Relaxed structures: In2GaAlSb4

In In2GaAlSb4, every Ga atom was replaced by B or As. Each began in the structure of In2GaAlSb4, and the atoms and the lattice relaxed within its symmetry.

In2GaAlSb4 (Pm), relaxed in r2SCAN (our DFT code):
{"group": "Pm", "cell": {"a": 7.78, "b": 4.493, "c": 7.796, "beta": 109.41}, "sites": [["Al", "1a", 0.5, 0, 0.4992], ["Ga", "1b", 0.9998, 0.5, 0.4999], ["In", "1a", 0.0002, 0, 0.0018], ["In", "1b", 0.5009, 0.5, 0.002], ["Sb", "1a", 0.1283, 0, 0.3872], ["Sb", "1a", 0.6203, 0, 0.8613], ["Sb", "1b", 0.1205, 0.5, 0.8614], ["Sb", "1b", 0.6298, 0.5, 0.3873]]}

In2GaAlSb4 (Pm), relaxed in optB88-vdW (VASP):
{"group": "Pm", "cell": {"a": 7.85, "b": 4.534, "c": 7.871, "beta": 109.4}, "sites": [["Al", "1a", 0.5001, 0, 0.4993], ["Ga", "1b", 0.9996, 0.5, 0.4994], ["In", "1a", 0.0007, 0, 0.0023], ["In", "1b", 0.5008, 0.5, 0.002], ["Sb", "1a", 0.129, 0, 0.3873], ["Sb", "1a", 0.6205, 0, 0.8611], ["Sb", "1b", 0.1204, 0.5, 0.8614], ["Sb", "1b", 0.6289, 0.5, 0.3872]]}

In2GaAlSb4 (Pm), relaxed in LDA (CP2K):
{"group": "Pm", "cell": {"a": 7.677, "b": 4.434, "c": 7.693, "beta": 109.42}, "sites": [["Al", "1a", 0.4999, 0, 0.4987], ["Ga", "1b", 0.9997, 0.5, 0.4995], ["In", "1a", 0.0006, 0, 0.0023], ["In", "1b", 0.5009, 0.5, 0.002], ["Sb", "1a", 0.1282, 0, 0.3874], ["Sb", "1a", 0.6205, 0, 0.8614], ["Sb", "1b", 0.1204, 0.5, 0.8616], ["Sb", "1b", 0.6298, 0.5, 0.3871]]}

In2BAlSb4 (Pm), relaxed in PBEsol (our DFT code):
{"group": "Pm", "cell": {"a": 7.495, "b": 4.289, "c": 7.567, "beta": 109.58}, "sites": [["Al", "1a", 0.5001, 0, 0.4968], ["B", "1b", 0.9982, 0.5, 0.5017], ["In", "1a", 0.0051, 0, 0.0066], ["In", "1b", 0.4963, 0.5, 0.0067], ["Sb", "1a", 0.1099, 0, 0.4039], ["Sb", "1a", 0.6206, 0, 0.86], ["Sb", "1b", 0.1071, 0.5, 0.8266], ["Sb", "1b", 0.6627, 0.5, 0.3978]]}

In2BAlSb4 (Pm), relaxed in LDA (CP2K):
{"group": "Pm", "cell": {"a": 7.429, "b": 4.265, "c": 7.501, "beta": 109.51}, "sites": [["Al", "1a", 0.5008, 0, 0.4975], ["B", "1b", 0.9981, 0.5, 0.5019], ["In", "1a", 0.0049, 0, 0.0057], ["In", "1b", 0.4966, 0.5, 0.0065], ["Sb", "1a", 0.1109, 0, 0.4029], ["Sb", "1a", 0.6202, 0, 0.8602], ["Sb", "1b", 0.1074, 0.5, 0.8277], ["Sb", "1b", 0.6612, 0.5, 0.3976]]}

In2AsAlSb4 (Pm), relaxed in PBEsol (our DFT code):
{"group": "Pm", "cell": {"a": 7.506, "b": 4.55, "c": 8.156, "beta": 111.26}, "sites": [["Al", "1a", 0.5143, 0, 0.5001], ["As", "1b", 0.461, 0.5, 0.9867], ["In", "1a", 0.9862, 0, 0.0021], ["In", "1b", 0.0067, 0.5, 0.4988], ["Sb", "1a", 0.3928, 0, 0.1496], ["Sb", "1a", 0.8898, 0, 0.6339], ["Sb", "1b", 0.4049, 0.5, 0.6057], ["Sb", "1b", 0.8443, 0.5, 0.1233]]}

In2AsAlSb4 (Pm), relaxed in optB88-vdW (VASP):
{"group": "Pm", "cell": {"a": 7.634, "b": 4.603, "c": 8.299, "beta": 111.32}, "sites": [["Al", "1a", 0.5143, 0, 0.4992], ["As", "1b", 0.4622, 0.5, 0.9879], ["In", "1a", 0.9844, 0, 0.0006], ["In", "1b", 0.0091, 0.5, 0.4997], ["Sb", "1a", 0.3905, 0, 0.1503], ["Sb", "1a", 0.8884, 0, 0.6326], ["Sb", "1b", 0.4059, 0.5, 0.6052], ["Sb", "1b", 0.8451, 0.5, 0.1245]]}

In2AsAlSb4 (Pm), relaxed in TM (VASP):
{"group": "Pm", "cell": {"a": 7.393, "b": 4.521, "c": 8.226, "beta": 112.67}, "sites": [["Al", "1a", 0.5328, 0, 0.5052], ["As", "1b", 0.4323, 0.5, 0.9778], ["In", "1a", 0.9748, 0, 0.0039], ["In", "1b", 0.0119, 0.5, 0.4928], ["Sb", "1a", 0.3907, 0, 0.1551], ["Sb", "1a", 0.9154, 0, 0.6438], ["Sb", "1b", 0.4189, 0.5, 0.6045], ["Sb", "1b", 0.8231, 0.5, 0.1168]]}

In2AsAlSb4 (Pm), relaxed in LDA (CP2K):
{"group": "Pm", "cell": {"a": 7.452, "b": 4.511, "c": 8.092, "beta": 111.34}, "sites": [["Al", "1a", 0.5143, 0, 0.5004], ["As", "1b", 0.4609, 0.5, 0.9859], ["In", "1a", 0.9872, 0, 0.0026], ["In", "1b", 0.0063, 0.5, 0.4985], ["Sb", "1a", 0.393, 0, 0.1507], ["Sb", "1a", 0.8892, 0, 0.6339], ["Sb", "1b", 0.4042, 0.5, 0.6049], ["Sb", "1b", 0.845, 0.5, 0.1232]]}
